Relaxed structures: Ca2CuAl7

One point defect at a time was put into Ca2CuAl7: Ca vacancy (next to 12 Al and 4 Cu); Ca vacancy (next to 16 Al). The perfect cell has 40 atoms. Its lattice was held, and the atoms relaxed.

Ca2CuAl7 (P4mm), relaxed in PBEsol:
{"group": "P4mm", "cell": {"a": 4.144, "c": 11.352}, "sites": [["Al", "1a", 0, 0, 0.3902], ["Al", "1a", 0, 0, 0.6152], ["Al", "1b", 0.5, 0.5, 0.0948], ["Al", "2c", 0, 0.5, 0.2445], ["Al", "2c", 0, 0.5, 0.7634], ["Ca", "1a", 0, 0, 0.9939], ["Ca", "1b", 0.5, 0.5, 0.5063], ["Cu", "1b", 0.5, 0.5, 0.8837]]}

A neutral Ca vacancy (next to 12 Al and 4 Cu) in Ca2CuAl7 (P4mm), 40-atom cell, relaxed in PBEsol:
{"group": "I4mm", "cell": {"a": 8.288, "c": 22.704}, "sites": [["Al", "2a", 0, 0, 0.1921], ["Al", "2a", 0, 0, 0.3038], ["Al", "2a", 0, 0, 0.692], ["Al", "2a", 0, 0, 0.8055], ["Al", "4b", 0, 0.5, 0.1924], ["Al", "4b", 0, 0.5, 0.3046], ["Al", "8c", 0.2386, 0.2386, 0.454], ["Al", "8d", 0, 0.2483, 0.6167], ["Al", "8d", 0, 0.2502, 0.8794], ["Al", "8d", 0, 0.2502, 0.3758], ["Al", "8d", 0, 0.2515, 0.119], ["Ca", "2a", 0, 0, 0.0008], ["Ca", "4b", 0, 0.5, 0.0032], ["Ca", "8c", 0.2497, 0.2497, 0.7471], ["Cu", "8c", 0.2467, 0.2467, 0.0587]]}

A neutral Ca vacancy (next to 16 Al) in Ca2CuAl7 (P4mm), 40-atom cell, relaxed in PBEsol:
{"group": "I4mm", "cell": {"a": 8.288, "c": 22.704}, "sites": [["Al", "2a", 0, 0, 0.2001], ["Al", "2a", 0, 0, 0.7049], ["Al", "4b", 0, 0.5, 0.2025], ["Al", "8c", 0.2403, 0.2403, 0.5546], ["Al", "8c", 0.2404, 0.2404, 0.4427], ["Al", "8d", 0, 0.2494, 0.6303], ["Al", "8d", 0, 0.2494, 0.3659], ["Al", "8d", 0, 0.2504, 0.1251], ["Al", "8d", 0, 0.2512, 0.8707], ["Ca", "2a", 0, 0, 0.9974], ["Ca", "4b", 0, 0.5, 0.4979], ["Ca", "8c", 0.2496, 0.2496, 0.753], ["Cu", "2a", 0, 0, 0.3051], ["Cu", "2a", 0, 0, 0.8102], ["Cu", "4b", 0, 0.5, 0.3077]]}
